Relaxed structures from a DFT study of Er on Si's site in Si2ON2 (Cmc21)

They can include metastable forms and reference structures, such as a clean host or a free molecule. Learned potentials proposed many of the starting structures, and made any amorphous part.

A periodic cell (ErN32O16Si31, charge -1), relaxed in r2SCAN:
80
Lattice="8.8846 -5.5009 0 -8.8846 -5.5009 0 0 -5.5009 -9.712" pbc="T T T"
Si -3.037 -12.878 -9.704
Si -1.569 -10.19 -9.687
O -4.582 -12.417 -9.555
O 4.558 -12.366 -9.644
Si 7.056 -10.049 -9.627
O 0.019 -9.925 -9.432
O -0.505 -14.807 -9.178
N 1.98 -11.749 -8.974
N 2.575 -9.032 -8.984
N 5.917 -8.935 -8.952
N 1.735 -6.412 -8.953
N -2.012 -11.694 -8.942
N 6.977 -11.641 -8.929
N -5.941 -8.854 -8.902
N -2.478 -8.911 -8.933
Si -1.552 -11.852 -7.29
Si 1.593 -11.901 -7.303
Si -5.853 -9.099 -7.266
Si 2.829 -9.12 -7.283
Si 1.552 -6.374 -7.304
Si -1.569 -6.275 -7.255
Si -2.797 -9.075 -7.241
Si 5.884 -9.053 -7.238
O 0.012 -12.243 -7.092
O -0.021 -6.573 -6.887
O -4.321 -9.459 -6.829
O 4.363 -9.421 -6.824
N 1.89 -10.366 -6.564
N -6.872 -10.348 -6.588
N 2.551 -13.108 -6.538
N -2.517 -13.05 -6.52
N -1.827 -10.312 -6.528
N 6.874 -10.28 -6.522
N 2.474 -7.604 -6.544
N -2.478 -7.544 -6.514
Si 1.608 -10.221 -4.869
Si -6.005 -7.492 -4.879
Si 2.905 -7.455 -4.898
Si -1.566 -4.658 -4.868
Si 1.598 -4.731 -4.912
Si -1.51 -10.153 -4.841
Si -2.862 -7.411 -4.844
Si 6.045 -7.39 -4.838
O 0.024 -4.393 -4.68
O 0.054 -9.829 -4.56
O -4.441 -7.14 -4.58
O 4.466 -7.074 -4.615
N 1.886 -11.795 -4.211
N 2.605 -8.98 -4.191
N -1.923 -11.647 -4.077
N -6.374 -9.006 -4.132
N -2.446 -8.911 -4.09
N 6.471 -8.888 -4.088
N -1.969 -6.151 -4.083
N 1.951 -6.24 -4.124
Si 2.967 -9.127 -2.516
Si -7.271 -6.381 -2.517
Si 2.847 -3.648 -2.454
Si -2.889 -9.067 -2.431
Si 1.575 -6.412 -2.445
Si -1.581 -6.344 -2.412
Si 7.344 -6.279 -2.396
Si -2.77 -3.551 -2.42
O 0.03 -12.071 -2.172
O -4.454 -9.439 -2.237
O 4.544 -9.336 -2.212
O -0.011 -6.728 -2.215
N 2.087 -10.403 -1.967
N -6.447 -7.664 -1.712
N 2.495 -7.659 -1.669
N -2.557 -7.554 -1.655
N 1.943 -4.902 -1.688
N -1.896 -4.822 -1.656
N -1.995 -10.297 -1.628
N 6.511 -7.573 -1.65
Er 1.33 -9.957 -0.053
Si 3.028 -7.404 -0.012
Si 1.6 -4.744 -0.004
Si 2.768 -1.963 -0.021
Si -2.794 -1.886 0.001

A periodic cell (ErN32O16Si31, charge +1), relaxed in r2SCAN:
80
Lattice="8.8846 -5.5009 0 -8.8846 -5.5009 0 0 -5.5009 -9.712" pbc="T T T"
O -4.334 -12.79 -9.591
Si 2.887 -12.809 -9.616
Si 1.509 -10.145 -9.643
Si 2.869 -7.505 -9.62
O 4.469 -12.319 -9.521
Er -4.758 -10.397 -9.453
O -0.09 -9.804 -9.509
N 7.129 -11.712 -9.084
N -2.148 -14.498 -9.023
N -2.057 -11.655 -8.979
N -2.674 -8.944 -9.026
N 2.756 -14.304 -8.888
N 1.898 -11.622 -8.864
N -6.463 -11.645 -8.78
N 2.405 -8.937 -8.848
Si 6.099 -9.142 -7.385
Si -1.469 -6.335 -7.366
Si -1.603 -11.842 -7.299
Si -2.873 -9.057 -7.282
Si 1.706 -6.276 -7.269
Si 1.557 -11.786 -7.197
O 4.494 -9.413 -7.227
Si 2.886 -9.074 -7.198
Si -6.067 -8.998 -7.227
O 0.105 -6.636 -7.165
O -4.445 -9.51 -7.078
O -0.032 -12.123 -7.035
N -2.536 -13.114 -6.591
N 6.975 -10.362 -6.566
N -1.957 -10.32 -6.582
N -2.476 -7.547 -6.591
N -6.948 -10.26 -6.453
N 2.456 -13.024 -6.418
N 1.985 -10.311 -6.396
N 2.491 -7.587 -6.409
Si -1.623 -10.221 -4.895
Si 5.91 -7.49 -4.92
Si -2.896 -7.432 -4.903
Si -1.625 -4.695 -4.874
Si 1.514 -4.61 -4.801
Si 1.525 -10.149 -4.745
Si -6.056 -7.364 -4.748
Si 2.785 -7.4 -4.742
O -0.07 -9.885 -4.603
O -4.455 -7.069 -4.608
O 4.379 -7.116 -4.553
O -0.079 -4.291 -4.57
N -1.997 -11.767 -4.207
N -2.587 -8.979 -4.186
N 6.182 -9.032 -4.132
N -1.944 -6.221 -4.138
N -6.46 -8.87 -4.016
N 1.892 -6.115 -4.026
N 1.93 -11.624 -3.928
N 2.351 -8.878 -3.936
Si -2.908 -9.129 -2.503
Si 7.189 -6.442 -2.536
Si -1.625 -6.332 -2.467
Si -3.128 -3.632 -2.453
Si 1.526 -6.225 -2.356
Si 2.822 -3.515 -2.361
Si -7.518 -6.357 -2.302
O -4.48 -9.324 -2.165
Si 2.493 -9.021 -2.23
O -0.164 -1.38 -2.202
O -0.061 -6.459 -2.11
O 4.138 -9.523 -1.929
N -2.002 -10.412 -1.807
N 6.198 -7.625 -1.752
N -2.406 -7.661 -1.739
N -2.211 -4.88 -1.666
N 1.332 -10.238 -1.6
N -6.459 -7.514 -1.567
N 2.386 -7.474 -1.559
N 1.927 -4.749 -1.586
O 0.383 -9.938 -0.518
Si -1.283 -10.242 -0.254
Si -2.715 -7.558 -0.071
Si 5.984 -7.325 -0.063
Si -1.632 -4.657 -0.052

A periodic cell (ErN32O16Si31, charge +1, atomic moments summing to 1.5 μB), relaxed in r2SCAN:
80
Lattice="8.8846 -5.5009 0 -8.8846 -5.5009 0 0 -5.5009 -9.712" pbc="T T T"
Si 2.837 -12.858 -9.7
Si 1.483 -10.196 -9.699
Si 2.811 -7.566 -9.687
O 4.413 -12.382 -9.649
O -4.442 -12.671 -9.521
O -0.092 -9.799 -9.471
O 0.079 -15.452 -9.439
N -2.048 -11.664 -8.953
N 6.931 -11.718 -8.962
N -2.73 -8.974 -9.008
N -2.43 -14.46 -8.944
N 2.745 -14.33 -8.911
N -6.676 -11.691 -8.898
N 1.847 -11.685 -8.936
N 2.44 -9.012 -8.918
Si -1.616 -11.83 -7.275
Si 1.529 -11.823 -7.256
Si -2.935 -9.081 -7.256
Si 6.008 -9.097 -7.28
Si -6.073 -9.028 -7.254
Si -1.578 -6.341 -7.298
Si 1.563 -6.269 -7.323
Si 2.834 -9.082 -7.245
O 4.423 -9.395 -7.08
O -0.001 -6.674 -7.119
O -0.049 -12.147 -7.034
O -4.49 -9.508 -6.993
N -2.543 -13.072 -6.533
N 2.455 -13.039 -6.474
N -7.008 -10.276 -6.521
N -1.961 -10.306 -6.544
N 1.917 -10.321 -6.492
N 6.918 -10.341 -6.527
N -2.537 -7.573 -6.54
N 2.466 -7.548 -6.527
Si -1.589 -10.174 -4.861
Si -2.906 -7.435 -4.857
Si 2.827 -7.378 -4.86
Si 5.966 -7.413 -4.861
Si -1.618 -4.68 -4.858
Si 1.509 -4.649 -4.855
Si 1.551 -10.169 -4.827
Si -6.048 -7.415 -4.812
O -0.023 -9.848 -4.585
O -4.471 -7.108 -4.582
O 4.403 -7.062 -4.598
O -0.062 -4.323 -4.571
N -1.955 -11.695 -4.117
N -6.436 -8.93 -4.083
N -2.534 -8.948 -4.111
N 2.472 -8.902 -4.101
N 6.304 -8.947 -4.114
N -1.988 -6.189 -4.108
N 1.881 -6.162 -4.099
N 1.944 -11.662 -4.041
Si -2.907 -9.114 -2.437
Si 2.79 -8.986 -2.436
Si -7.311 -6.337 -2.36
Si -1.638 -6.341 -2.442
Si 1.498 -6.305 -2.432
Si 7.315 -6.31 -2.443
Si 2.828 -3.614 -2.424
Si -2.881 -3.538 -2.445
O -0.002 -12.086 -2.159
O -4.481 -9.427 -2.184
O -0.073 -6.599 -2.165
O 4.404 -9.293 -2.047
N 2.234 -10.415 -1.669
N -1.971 -10.329 -1.675
N -2.528 -7.597 -1.687
N 6.429 -7.576 -1.683
N 2.396 -7.535 -1.66
N -2.094 -4.853 -1.655
N 1.878 -4.819 -1.653
N -6.433 -7.625 -1.637
Si -2.824 -7.501 -0.014
Er -4.946 -4.885 -0.018
Si -1.642 -4.661 -0.005
Si 7.387 -4.718 -0.009
Si -2.933 -1.859 -0.042

A periodic cell (ErN32O16Si31, charge +3), relaxed in r2SCAN:
80
Lattice="8.8846 -5.5009 0 -8.8846 -5.5009 0 0 -5.5009 -9.712" pbc="T T T"
Si -2.826 -12.924 -9.677
Si -1.605 -10.166 -9.702
O 4.408 -12.565 -9.6
O -4.388 -12.507 -9.561
Si 7.221 -10.176 -9.61
Si 1.516 -10.041 -9.614
O -0.133 -15.191 -9.497
O -0.039 -9.726 -9.545
N -1.88 -11.691 -8.942
N 6.847 -11.687 -8.922
N 1.942 -11.578 -8.924
N -6.059 -10.237 -8.852
N -2.553 -8.946 -8.945
N 6.248 -8.945 -8.92
N 2.453 -8.782 -8.903
N -6.54 -11.38 -8.729
Si -1.522 -11.851 -7.258
Si 1.602 -11.873 -7.257
Si -2.843 -9.115 -7.255
Si -1.614 -6.34 -7.274
Si -5.993 -9.285 -7.2
Si 2.851 -9.056 -7.225
Si 5.979 -9.073 -7.233
O -0.018 -6.712 -7.205
Si 1.524 -6.32 -7.13
O 0.041 -12.228 -7.037
O -4.409 -9.53 -6.99
O 4.408 -9.399 -6.966
N -6.343 -7.681 -6.623
N -2.504 -13.055 -6.516
N -1.835 -10.31 -6.513
N 1.917 -10.33 -6.518
N 6.946 -10.323 -6.511
N -2.506 -7.593 -6.513
N 2.49 -7.55 -6.471
N 1.841 -4.833 -6.393
Si -6.016 -7.507 -4.899
Si -2.881 -7.449 -4.852
Si -1.51 -10.177 -4.831
Si 1.632 -10.2 -4.822
Si 2.929 -7.419 -4.82
Si 6.027 -7.395 -4.843
Si -1.615 -4.671 -4.832
Si 1.503 -4.678 -4.754
O -4.458 -7.194 -4.602
O 4.469 -7.006 -4.567
O -0.053 -4.393 -4.451
O 0.06 -9.806 -4.392
N 1.925 -11.776 -4.187
N -1.898 -11.682 -4.092
N -2.451 -8.94 -4.075
N 2.607 -8.949 -4.107
N 6.358 -8.92 -4.098
N -1.997 -6.189 -4.088
N 1.931 -6.207 -4.077
N -6.401 -8.981 -4.042
Si 1.541 -6.36 -2.47
Si -7.28 -6.349 -2.483
Si 2.991 -9.175 -2.431
Si -2.872 -9.097 -2.428
Si -1.636 -6.309 -2.434
Si 7.341 -6.349 -2.425
Si -2.818 -3.559 -2.423
Si 2.917 -3.6 -2.396
O 0.027 -12.102 -2.173
O -0.024 -6.73 -2.186
O -4.416 -9.423 -2.126
O 4.523 -9.36 -2.07
N 1.96 -10.34 -1.866
N -1.895 -10.304 -1.666
Er 0.207 -9.068 -1.717
N 2.374 -7.654 -1.67
N -6.426 -7.615 -1.653
N 6.436 -7.566 -1.657
N -1.929 -4.826 -1.669
N -2.387 -7.633 -1.634
N 2.17 -5.006 -1.507
Si 2.97 -6.678 -0.399
Si -2.868 -1.941 -0.005
Si 2.954 -1.857 -0.043

A periodic cell (ErN32O16Si31, atomic moments summing to 0.8 μB), relaxed in r2SCAN:
80
Lattice="8.8846 -5.5009 0 -8.8846 -5.5009 0 0 -5.5009 -9.712" pbc="T T T"
Si -3.036 -12.852 -9.709
Si -1.553 -10.188 -9.683
Si -2.787 -7.399 -9.708
O -4.589 -12.413 -9.575
O 4.551 -12.427 -9.634
Si 7.025 -10.054 -9.624
O 0.034 -9.928 -9.426
O -0.549 -14.769 -9.156
N 1.986 -11.756 -8.977
N 2.585 -9.036 -8.985
N 1.733 -6.401 -8.96
N -2.016 -11.685 -8.935
N 6.966 -11.635 -8.927
N -6.03 -8.888 -8.924
N -2.459 -8.912 -8.931
N 5.917 -8.916 -8.937
Si 1.587 -11.911 -7.31
Si -1.556 -11.843 -7.282
Si -5.878 -9.121 -7.284
Si 2.834 -9.128 -7.283
Si 1.542 -6.382 -7.302
Si -2.802 -9.072 -7.245
Si 5.891 -9.044 -7.211
Si -1.578 -6.275 -7.249
O 0.007 -12.239 -7.095
O -4.336 -9.457 -6.879
O -0.028 -6.583 -6.9
O 4.367 -9.419 -6.821
N -6.876 -10.364 -6.584
N 1.894 -10.376 -6.57
N 2.541 -13.122 -6.545
N -2.517 -13.04 -6.509
N -1.834 -10.305 -6.521
N 6.881 -10.275 -6.518
N 2.468 -7.613 -6.547
N -2.49 -7.54 -6.514
Si 1.599 -10.226 -4.885
Si -5.994 -7.502 -4.89
Si 2.905 -7.453 -4.903
Si -1.556 -4.655 -4.864
Si 1.599 -4.737 -4.912
Si -1.515 -10.145 -4.838
Si -2.861 -7.403 -4.843
Si 6.05 -7.385 -4.827
O 0.032 -4.395 -4.671
O 0.056 -9.836 -4.553
O -4.443 -7.134 -4.579
O 4.465 -7.093 -4.605
N 1.884 -11.8 -4.214
N 2.601 -8.992 -4.188
N -1.922 -11.639 -4.066
N -6.366 -9.011 -4.136
N -2.445 -8.902 -4.086
N 6.49 -8.879 -4.085
N 1.952 -6.247 -4.125
N -1.966 -6.146 -4.082
Si 3.019 -9.109 -2.526
Si -7.266 -6.409 -2.527
Si 2.852 -3.662 -2.461
Si -2.89 -9.048 -2.431
Si 1.573 -6.418 -2.45
Si -1.573 -6.339 -2.413
Si 7.339 -6.257 -2.388
Si -2.731 -3.545 -2.417
O -4.453 -9.416 -2.224
O 4.579 -9.32 -2.205
O -0.006 -6.741 -2.214
O 0.043 -11.966 -2.136
N 2.17 -10.432 -1.982
N -6.471 -7.681 -1.703
N 2.493 -7.67 -1.679
N -2.554 -7.541 -1.651
N 1.95 -4.908 -1.69
N -1.871 -4.818 -1.653
N -2.009 -10.283 -1.618
N 6.544 -7.568 -1.641
Er 1.242 -9.978 -0.099
Si 3.011 -7.428 -0.016
Si 1.607 -4.752 -0.005
Si 2.769 -1.969 -0.013

A periodic cell (ErN32O16Si31, charge +2, atomic moments summing to 0.7 μB), relaxed in r2SCAN:
80
Lattice="8.8846 -5.5009 0 -8.8846 -5.5009 0 0 -5.5009 -9.712" pbc="T T T"
O -4.339 -12.77 -9.592
Si 2.886 -12.817 -9.605
Si 1.521 -10.149 -9.646
Si 2.869 -7.506 -9.621
O 4.473 -12.354 -9.487
O -0.073 -9.801 -9.504
Er -4.709 -10.409 -9.381
N 7.121 -11.719 -9.073
N -2.165 -14.488 -9.014
N -2.054 -11.652 -8.969
N -2.648 -8.949 -9.017
N 2.715 -14.327 -8.906
N 1.9 -11.627 -8.867
N 2.421 -8.941 -8.856
N -6.489 -11.632 -8.811
Si 6.092 -9.137 -7.362
Si -1.6 -11.841 -7.288
Si -2.863 -9.055 -7.274
Si -1.471 -6.335 -7.345
Si 1.701 -6.276 -7.279
Si 1.555 -11.79 -7.202
O 4.492 -9.419 -7.218
Si 2.887 -9.076 -7.202
Si -6.078 -9 -7.238
O 0.104 -6.64 -7.177
O -4.446 -9.509 -7.113
O -0.031 -12.127 -7.028
N -2.541 -13.108 -6.583
N 6.982 -10.356 -6.561
N -1.953 -10.317 -6.57
N -2.481 -7.543 -6.584
N -6.948 -10.265 -6.46
N 2.463 -13.024 -6.426
N 1.978 -10.31 -6.403
N 2.493 -7.583 -6.423
Si -1.629 -10.217 -4.885
Si 5.902 -7.491 -4.914
Si -2.894 -7.42 -4.897
Si -1.616 -4.691 -4.868
Si 1.517 -10.154 -4.758
Si -6.045 -7.368 -4.758
Si 2.779 -7.392 -4.755
Si 1.513 -4.61 -4.807
O -0.073 -9.897 -4.561
O -4.453 -7.056 -4.6
O -0.073 -4.279 -4.566
O 4.369 -7.13 -4.544
N -2.016 -11.76 -4.199
N -2.588 -8.97 -4.182
N 6.187 -9.031 -4.126
N -1.932 -6.218 -4.133
N -6.452 -8.872 -4.024
N 1.886 -6.117 -4.032
N 1.922 -11.629 -3.934
N 2.344 -8.883 -3.939
Si -2.92 -9.106 -2.507
Si 7.157 -6.443 -2.536
Si -1.608 -6.334 -2.465
Si 1.53 -6.225 -2.361
Si -3.1 -3.644 -2.45
Si 2.826 -3.529 -2.372
Si 2.59 -8.979 -2.259
Si -7.524 -6.432 -2.336
O -4.481 -9.319 -2.153
O 8.7 -6.842 -2.189
O -0.048 -6.482 -2.097
O -4.729 -4.052 -1.908
N -2.029 -10.408 -1.802
N -2.404 -7.654 -1.733
N 6.191 -7.629 -1.743
N -2.187 -4.881 -1.659
N 1.344 -10.251 -1.562
N -6.461 -7.524 -1.57
N 2.416 -7.465 -1.564
N 1.93 -4.751 -1.592
O 0.359 -9.824 -0.739
Si -1.409 -10.258 -0.23
Si -2.719 -7.539 -0.069
Si -2.902 -1.85 -0.051
Si -1.61 -4.66 -0.044

A periodic cell (ErN32O16Si31, charge -1), relaxed in r2SCAN:
80
Lattice="8.8846 -5.5009 0 -8.8846 -5.5009 0 0 -5.5009 -9.712" pbc="T T T"
Si -3.045 -12.872 -9.707
O 4.567 -12.397 -9.678
Si -1.561 -10.19 -9.687
O -4.598 -12.435 -9.568
Si 7.056 -10.03 -9.646
O 0.028 -9.944 -9.425
O -0.491 -14.764 -9.3
N 1.991 -11.772 -8.972
N 2.584 -9.058 -8.984
N -2.029 -11.684 -8.942
N 6.981 -11.619 -8.928
N -5.947 -8.877 -8.901
N -2.461 -8.902 -8.934
N 5.934 -8.922 -8.941
N 1.721 -6.443 -8.948
Si 1.589 -11.919 -7.307
Si -1.558 -11.844 -7.292
Si -5.857 -9.119 -7.267
Si 2.836 -9.142 -7.283
Si 1.552 -6.398 -7.301
Si -1.566 -6.269 -7.256
Si -2.795 -9.066 -7.245
Si 5.889 -9.047 -7.234
O 0.003 -12.245 -7.103
O -0.023 -6.583 -6.88
O -4.318 -9.456 -6.831
O 4.372 -9.434 -6.822
N -6.862 -10.376 -6.586
N 1.897 -10.388 -6.563
N 2.533 -13.131 -6.537
N -2.522 -13.039 -6.518
N -1.823 -10.302 -6.529
N 6.893 -10.268 -6.526
N 2.475 -7.629 -6.541
N -2.488 -7.532 -6.519
Si 1.608 -10.235 -4.872
Si -6.019 -7.51 -4.88
Si 2.914 -7.479 -4.897
Si 1.607 -4.76 -4.912
Si -1.554 -4.658 -4.87
Si -1.507 -10.142 -4.842
Si -2.876 -7.405 -4.849
Si 6.058 -7.384 -4.834
O 0.037 -4.421 -4.676
O 0.06 -9.818 -4.562
O -4.457 -7.142 -4.585
O 4.474 -7.093 -4.608
N 1.861 -11.814 -4.211
N 2.617 -9.007 -4.185
N -1.908 -11.639 -4.075
N -6.378 -9.025 -4.136
N -2.453 -8.904 -4.095
N 6.512 -8.874 -4.09
N 1.958 -6.267 -4.122
N -1.986 -6.144 -4.087
Si 3.013 -9.14 -2.517
Si -7.242 -6.382 -2.511
Si 2.825 -3.672 -2.457
Si -2.913 -9.057 -2.438
Si 1.569 -6.443 -2.446
Si -1.587 -6.346 -2.417
Si 7.358 -6.245 -2.392
Si -2.717 -3.531 -2.422
O -4.474 -9.427 -2.244
O 4.595 -9.254 -2.221
O -0.021 -6.749 -2.235
O 0.056 -11.921 -2.128
N 2.251 -10.469 -1.938
N -6.498 -7.707 -1.705
N 2.476 -7.695 -1.666
N -2.572 -7.545 -1.66
N 1.94 -4.935 -1.688
N -1.876 -4.82 -1.659
N -2.049 -10.294 -1.633
N 6.589 -7.57 -1.641
Er 1.344 -9.998 -0.082
Si 3.031 -7.431 -0.018
Si 1.606 -4.77 -0.003
Si 2.755 -1.989 -0.022
Si -2.77 -1.878 -0.006

A periodic cell (ErN64O32Si63, charge +3), relaxed in r2SCAN:
160
Lattice="-8.8846 0 9.712 8.8846 0 9.712 -8.8846 11.0019 0" pbc="T T T"
Si -2.905 3.587 0.029
N -6.441 7.705 0.765
Si -1.562 4.67 2.431
Si -6.019 7.458 2.43
Si -2.923 1.925 2.474
O -8.884 9.816 2.505
Si -7.335 10.171 2.599
O -4.453 7.119 2.652
N -1.927 0.691 3.185
N -2.501 3.441 3.185
N -6.966 6.227 3.167
N -6.389 8.93 3.262
N 1.889 0.637 3.355
Si -5.958 3.598 4.806
Si -1.539 6.34 4.841
Si -7.322 6.358 4.834
Si -1.586 0.83 4.87
Si -2.849 3.607 4.862
Si -11.757 9.088 4.86
Si -5.998 9.068 4.938
Si 1.533 0.806 5.003
O -4.416 3.98 5.115
O -0.028 1.144 5.209
O -8.887 6.639 5.157
O -4.429 9.391 5.158
N -6.3 2.085 5.558
N -2.506 2.083 5.601
N -6.945 4.826 5.552
N -1.9 4.833 5.602
N -2.466 7.579 5.607
N -10.822 10.318 5.617
N 2.49 2.06 5.652
N -6.378 7.535 5.669
N -6.944 10.284 5.695
Si -5.892 1.857 7.226
Si -7.33 4.665 7.167
Si -2.788 1.943 7.283
Si 2.841 1.926 7.326
Si -1.515 4.696 7.269
Si 1.603 4.685 7.276
Si -5.934 7.399 7.32
Si -2.811 7.425 7.278
Si -11.764 7.453 7.279
Si -10.437 10.177 7.288
Si -1.577 10.166 7.284
Si -7.319 10.137 7.356
O -8.907 4.295 7.485
O 0.041 4.359 7.526
O 4.417 1.583 7.557
O -4.357 1.66 7.586
O -4.38 7.074 7.56
O -8.884 9.81 7.577
N -6.945 0.732 7.838
N -1.894 0.69 8.04
Er -8.705 1.968 7.962
N -6.484 3.376 7.971
N -2.423 3.449 8.027
N -10.861 6.18 8.033
N -1.892 6.196 8.037
N 1.955 6.21 8.033
N -11.36 8.938 8.043
N -2.493 8.944 8.042
N 1.942 0.663 8.075
N 2.504 3.445 8.052
N -6.415 8.856 8.09
N -6.704 5.981 8.169
Si -5.888 4.31 9.267
Si -1.549 0.844 9.717
Si 1.574 0.85 9.745
Si -2.808 3.595 9.68
Si 2.865 3.62 9.721
Si -10.503 6.328 9.708
Si -1.553 6.346 9.714
Si 1.572 6.386 9.702
Si -14.805 9.124 9.654
Si -11.694 9.094 9.714
Si -2.884 9.068 9.714
Si 7.201 0.854 9.795
O -4.431 3.989 9.779
Si -7.363 6.381 9.782
O -8.917 6.701 9.836
Si -6.024 9.083 9.753
O -9.044 1.374 9.888
O 4.433 4.005 9.913
O -13.267 9.445 9.94
O 0.009 1.198 9.999
O 0.007 6.695 9.975
O -4.453 9.39 9.953
N -2.523 2.082 10.455
N 2.52 2.097 10.476
N 6.205 2.059 10.492
N -10.802 4.805 10.458
N -6.961 4.827 10.456
N -1.936 4.835 10.469
N 1.96 4.885 10.465
N -11.386 7.576 10.471
N -6.391 7.565 10.497
N -2.497 7.571 10.465
N -10.79 10.336 10.48
N -6.949 10.329 10.487
N -1.999 10.328 10.473
N -6.055 0.765 10.583
N -15.417 10.613 10.703
Si -2.828 1.918 12.139
Si -7.286 4.612 12.14
Si -1.558 4.68 12.139
Si 1.571 4.705 12.126
Si -11.756 7.433 12.146
Si -2.852 7.424 12.142
Si -1.598 10.18 12.132
Si -5.994 1.715 12.249
Si 2.853 1.937 12.154
Si -5.988 7.403 12.164
Si -10.428 10.172 12.154
Si -7.315 10.166 12.16
O -4.399 1.517 12.406
O -8.867 4.336 12.356
O 0.009 4.343 12.384
O -4.418 7.076 12.382
O -8.874 9.798 12.418
O 4.405 1.583 12.494
N -6.378 3.313 12.818
N -1.858 0.709 12.905
N 1.877 0.708 12.892
N -2.499 3.436 12.882
N 2.519 3.475 12.867
N -6.892 6.123 12.887
N -10.816 6.191 12.883
N -1.915 6.19 12.895
N -6.361 8.921 12.88
N -2.485 8.933 12.902
N -11.401 8.955 12.894
Si -6.029 3.532 14.545
Si -2.882 3.579 14.544
Si -6.001 9.066 14.548
Si -1.541 0.838 14.586
Si 1.605 0.827 14.58
Si -7.286 6.311 14.557
Si -1.579 6.345 14.567
Si -11.742 9.084 14.571
O -4.458 3.86 14.773
O -8.852 6.665 14.783
O -4.439 9.42 14.818
O 0.028 1.214 15.021
N -2.486 2.081 15.333
N -6.926 4.794 15.299
N -1.974 4.825 15.313
N -6.358 7.556 15.309
N -2.505 7.575 15.323
N -10.815 10.332 15.323
N -6.971 10.279 15.261
Si -2.932 1.917 16.982
Si -1.658 4.701 16.977
Si -6.011 7.44 16.983
Si -7.287 10.211 16.956
O -4.444 7.141 17.267
O -8.877 9.96 17.254
N -1.924 0.721 17.74
N -6.387 8.973 17.74
N -2.434 3.387 17.777

A periodic cell (ErN64O32Si63, charge +2, atomic moments summing to 0.8 μB), relaxed in r2SCAN:
160
Lattice="-8.8846 0 9.712 8.8846 0 9.712 -8.8846 11.0019 0" pbc="T T T"
N -6.36 7.518 0.775
Si -1.545 4.665 2.439
Si -10.396 10.157 2.426
Si -7.214 10.24 2.363
Si -2.847 1.909 2.467
Si -6.025 7.435 2.466
O -8.812 9.892 2.498
O -4.446 7.097 2.684
N -1.92 0.657 3.184
N 1.928 0.74 3.202
N -2.474 3.416 3.193
N -6.955 6.187 3.195
N -6.401 8.945 3.212
Si -11.734 9.059 4.842
Si -2.896 9.06 4.848
Si -1.577 0.811 4.866
Si 1.554 0.857 4.868
Si -6 3.624 4.858
Si -2.87 3.575 4.862
Si -1.562 6.319 4.857
Si -7.317 6.353 4.866
Si -6.034 9.1 4.869
O -0.024 1.185 5.137
O -4.428 3.94 5.115
O -8.89 6.67 5.111
O -4.452 9.414 5.116
N -2.584 2.022 5.611
N -6.346 2.097 5.612
N 2.477 2.099 5.63
N -6.94 4.845 5.617
N -1.91 4.792 5.602
N -2.518 7.547 5.6
N -6.398 7.592 5.626
N -10.801 10.293 5.607
N -6.949 10.351 5.624
Si -1.607 10.115 7.249
Si -2.899 1.903 7.286
Si 2.852 1.946 7.294
Si -6.077 2.032 7.288
Si -7.314 4.725 7.29
Si -1.553 4.651 7.272
Si 1.576 4.684 7.303
Si -11.744 7.388 7.264
Si -6.021 7.446 7.293
Si -2.892 7.377 7.269
Si -10.429 10.144 7.269
Si -7.289 10.203 7.296
O 4.428 1.61 7.523
O -8.872 4.348 7.531
O -4.458 7.068 7.536
O 0.009 4.33 7.556
O -8.864 9.902 7.57
O -4.52 1.529 7.731
N -7.136 0.76 7.965
N -2.498 3.401 8.017
N -6.354 3.513 8.041
N -10.836 6.148 8.037
N -6.97 6.23 8.049
N -1.946 6.152 8.033
N -11.298 8.877 8.022
N -2.525 8.893 8.027
N -6.359 8.965 8.047
N -2.021 0.634 8.053
N 1.941 0.71 8.059
N 2.512 3.452 8.057
N 1.948 6.191 8.054
O -8.115 1.236 8.72
Si 6.925 0.722 9.645
Si -1.558 0.824 9.699
Si 1.575 0.845 9.726
Si -11.734 3.595 9.693
Si -2.873 3.624 9.682
Si 2.876 3.576 9.729
Si -5.996 3.659 9.74
Si -10.438 6.302 9.705
Si -1.546 6.3 9.7
Si 1.58 6.305 9.727
Si -7.315 6.371 9.725
Si -14.922 9.006 9.74
Si -11.673 9.001 9.676
Si -2.891 8.998 9.696
Si -6.012 9.103 9.723
O -13.271 9.373 9.786
Er -4.787 0.637 9.943
O -4.406 4.072 9.864
O -0.016 1.178 9.963
O 4.466 3.853 9.974
O -8.89 6.687 9.964
O 0.012 6.657 9.964
O -4.429 9.419 9.98
N -2.626 2.022 10.417
N 2.494 2.074 10.487
N 6.451 2.07 10.481
N -6.198 2.185 10.498
N -10.797 4.795 10.47
N -1.871 4.773 10.452
N 1.945 4.803 10.484
N -6.938 4.877 10.489
N -11.377 7.532 10.473
N -2.502 7.52 10.46
N -6.382 7.603 10.482
N -10.902 10.338 10.472
N -6.942 10.342 10.478
N -1.947 10.275 10.451
N -15.455 10.363 10.535
Si -1.549 4.655 12.136
Si -2.855 7.405 12.142
Si -10.462 10.162 12.149
Si -2.871 1.915 12.159
Si 2.881 1.928 12.154
Si -6.073 2.003 12.153
Si -7.295 4.714 12.16
Si 1.578 4.671 12.158
Si -11.76 7.401 12.15
Si -6.008 7.449 12.155
Si -7.306 10.187 12.151
O -4.453 1.446 12.264
O 4.463 1.585 12.351
O -8.861 4.348 12.405
O 0.009 4.306 12.417
O -4.431 7.131 12.405
O -8.888 9.854 12.355
N -1.917 0.689 12.884
N 1.953 0.692 12.919
N -2.536 3.429 12.871
N 2.53 3.443 12.903
N -6.351 3.493 12.937
N -10.821 6.17 12.897
N -6.943 6.221 12.914
N -1.932 6.158 12.882
N -11.399 8.927 12.885
N -2.432 8.913 12.886
N -6.38 8.958 12.911
Si -1.551 0.817 14.566
Si 1.596 0.836 14.593
Si -6.016 3.61 14.609
Si -2.872 3.585 14.561
Si -1.562 6.316 14.556
Si -7.312 6.355 14.585
Si -5.991 9.094 14.578
O 0.016 1.145 14.845
O -8.886 6.674 14.833
O -4.414 9.42 14.797
O -4.433 3.902 14.851
N -2.499 2.06 15.291
N -1.921 4.801 15.307
N -6.938 4.851 15.349
N -2.514 7.54 15.302
N -6.376 7.591 15.335
N -10.83 10.302 15.296
N -6.907 10.335 15.362
Si -2.906 1.944 16.943
Si -1.553 4.656 16.981
Si -6.012 7.423 17.002
Si -7.37 10.119 17.005
O -8.931 9.807 17.23
O -4.436 7.13 17.26
N -2.028 0.642 17.706
N -2.485 3.412 17.737
N -6.41 8.931 17.774
